Crystal record: Cs3Fe2ZnF9 (P63/mmc)

The starting structure is that of RbZnF3 (P63/mmc), with the Zn on one of its sites replaced by Fe, and Rb replaced by Cs.

VASP relaxed the atoms and the lattice in PBE+U, with PBE PAW potentials (F, Fe_pv, Zn, Cs_sv), a 520 eV cutoff, Gaussian smearing of 0.05 eV, U = 5.3 eV on Fe d and 4×4×2 k-points along the computed cell's own vectors. r2SCAN was run once at that geometry, with no U, from the same starting spins. The spins are collinear and spin–orbit coupling is left out, so no moment has an orbital part. An atom's moment is the part within a sphere round it, so the atoms' moments needn't add up to the cell's. In a test, such moments on V to Ni lay typically 0.2 to 0.4 μB from measured ordered moments. In a test, a search of spin orders like the one below ended with antiparallel spins for three in four known antiferromagnets, and with parallel ones for seven in eight ferromagnets.

Computing times, on virtual CPUs of a shared Intel Xeon server
Method | k-points | Work | Runs | Total CPU time
PBE+U (VASP) | 4×4×2 | 1 cell of 30 atoms, relaxed | 6 | 5.4 h
r2SCAN (VASP) | 4×4×2 | 1 cell of 30 atoms, fixed geometry | 1 | 2.4 h
A total includes any relaxation, mostly from another method's geometry, and further runs for band edges, spin states, other properties or references, whose cells and meshes can differ.

The PBE+U formation energy is against the pure elements, each relaxed by the same method but with no U on Fe. It includes the fitted corrections of Wang et al. (2021) that the Materials Project uses: −0.462 eV for each F and −2.256 eV for each Fe. In a test on known compounds, such values lay typically 0.05 eV per atom from measured enthalpies, and over 0.18 in one case of ten. It doesn't show whether the crystal is stable against other compounds.

Net spin moment of the 30-atom cell: PBE+U gives 0.00 μB, r2SCAN gives 0.00 μB
Formation energy: PBE+U gives −2.764 eV/atom
Volume: PBE+U gives 16.81 Å³ per atom

In PBE+U the state given has antiparallel spins that cancel, and a gap at the computed k-points. Its spins started with sizes of 5 μB on Fe. The crystal was first relaxed from a start with parallel spins, and two other patterns of signs were then tried at that geometry. The lower lay 2 meV per atom of Fe below the first state, so it was relaxed in its turn and is the one given. The first had parallel spins, with a net moment of 16.00 μB for this cell. So small a difference leaves the true order open. The relaxation kept the symmetry of the atoms and their starting spins. Any distortions of under 0.02 Å were then averaged out.

The crystal is hexagonal (P63/mmc). Its 30-atom cell in JSON:
{"lattice_angstrom": [[6.2559, 0.0, 0.0], [-3.1279, 5.4178, 0.0], [0.0, 0.0, 14.8782]], "species": ["F", "F", "F", "F", "F", "F", "F", "F", "F", "F", "F", "F", "F", "F", "F", "F", "F", "F", "Fe", "Fe", "Fe", "Fe", "Zn", "Zn", "Cs", "Cs", "Cs", "Cs", "Cs", "Cs"], "fractional": [[0.1637, 0.3274, 0.9208], [0.6726, 0.8363, 0.9208], [0.1637, 0.8363, 0.9208], [0.8363, 0.1637, 0.4208], [0.3274, 0.1637, 0.0792], [0.8363, 0.6726, 0.4208], [0.3274, 0.1637, 0.4208], [0.1637, 0.3274, 0.5792], [0.1637, 0.8363, 0.5792], [0.8363, 0.1637, 0.0792], [0.8363, 0.6726, 0.0792], [0.6726, 0.8363, 0.5792], [0.0438, 0.5219, 0.75], [0.5219, 0.0438, 0.25], [0.5219, 0.4781, 0.25], [0.4781, 0.5219, 0.75], [0.4781, 0.9562, 0.75], [0.9562, 0.4781, 0.25], [0.6667, 0.3333, 0.1527], [0.3333, 0.6667, 0.6527], [0.3333, 0.6667, 0.8473], [0.6667, 0.3333, 0.3473], [0.0, 0.0, 0.0], [0.0, 0.0, 0.5], [0.6667, 0.3333, 0.905], [0.3333, 0.6667, 0.405], [0.3333, 0.6667, 0.095], [0.6667, 0.3333, 0.595], [0.0, 0.0, 0.25], [0.0, 0.0, 0.75]]}

Spin moments in μB, in the same order of atoms:
PBE+U: −0.02 −0.02 −0.02 −0.02 0.02 −0.02 −0.02 0.02 0.02 0.02 0.02 0.02 0.00 0.00 0.00 0.00 0.00 0.00 3.78 3.78 −3.78 −3.78 0.00 0.00 0.00 0.00 0.00 0.00 0.00 0.00
r2SCAN: −0.03 −0.03 −0.03 −0.03 0.03 −0.03 −0.03 0.03 0.03 0.03 0.03 0.03 0.00 0.00 0.00 0.00 0.00 0.00 3.69 3.69 −3.69 −3.69 0.00 0.00 0.00 0.00 0.00 0.00 0.00 0.00